Relaxed structures: HfWN2

In HfWN2, a fraction x of the W atoms was replaced by Ta. Every composition used one cell of 12 atoms with 3 of these sites, and the atoms and the lattice relaxed.

HfWN2 (P-6), relaxed in PBE (VASP):
{"group": "P-6", "cell": {"a": 5.232, "c": 5.88}, "sites": [["Hf", "1e", "2/3", "1/3", 0], ["Hf", "2g", 0, 0, 0.2504], ["N", "6l", 0.0051, 0.4034, 0.2593], ["W", "1c", "1/3", "2/3", 0], ["W", "1d", "1/3", "2/3", 0.5], ["W", "1f", "2/3", "1/3", 0.5]]}

HfTaN2 (P-6), relaxed in PBE (VASP):
{"group": "P-6", "cell": {"a": 5.296, "c": 5.968}, "sites": [["Hf", "1e", "2/3", "1/3", 0], ["Hf", "2g", 0, 0, 0.2525], ["N", "6l", 0.0038, 0.4045, 0.2534], ["Ta", "1c", "1/3", "2/3", 0], ["Ta", "1d", "1/3", "2/3", 0.5], ["Ta", "1f", "2/3", "1/3", 0.5]]}
